Relaxed structures: Ge2Ga2Te5

Biaxial strain was applied to Ge2Ga2Te5 in the (0001) plane. Positive strain is tensile. Indices refer to the conventional cell of the ordered crystal (P-3m1). The atoms and the rest of the lattice relaxed, so that the only stress is the imposed one.

Ge2Ga2Te5 (P-3m1), +0.8% biaxial strain in the (0001) plane, relaxed in rev-vdW-DF2 (VASP):
{"group": "P-3m1", "cell": {"a": 4.164, "c": 16.36}, "sites": [["Ga", "2c", 0, 0, 0.3275], ["Ge", "2d", "1/3", "2/3", 0.8922], ["Te", "1a", 0, 0, 0], ["Te", "2d", "1/3", "2/3", 0.2081], ["Te", "2d", "1/3", "2/3", 0.5895]]}

Ge2Ga2Te5 (P-3m1), +1.6% biaxial strain in the (0001) plane, relaxed in rev-vdW-DF2 (VASP):
{"group": "P-3m1", "cell": {"a": 4.197, "c": 16.183}, "sites": [["Ga", "2c", 0, 0, 0.3286], ["Ge", "2d", "1/3", "2/3", 0.8921], ["Te", "1a", 0, 0, 0], ["Te", "2d", "1/3", "2/3", 0.2085], ["Te", "2d", "1/3", "2/3", 0.5881]]}

Ge2Ga2Te5 (P-3m1), +2.4% biaxial strain in the (0001) plane, relaxed in rev-vdW-DF2 (VASP):
{"group": "P-3m1", "cell": {"a": 4.23, "c": 15.957}, "sites": [["Ga", "2c", 0, 0, 0.3302], ["Ge", "2d", "1/3", "2/3", 0.8918], ["Te", "1a", 0, 0, 0], ["Te", "2d", "1/3", "2/3", 0.2096], ["Te", "2d", "1/3", "2/3", 0.5856]]}

Ge2Ga2Te5 (P-3m1), +2.4% biaxial strain in the (0001) plane, other dimensions held, relaxed in rev-vdW-DF2 (VASP):
{"group": "P-3m1", "cell": {"a": 4.23, "c": 16.51}, "sites": [["Ga", "2c", 0, 0, 0.3244], ["Ge", "2d", "1/3", "2/3", 0.8935], ["Te", "1a", 0, 0, 0], ["Te", "2d", "1/3", "2/3", 0.2047], ["Te", "2d", "1/3", "2/3", 0.5949]]}
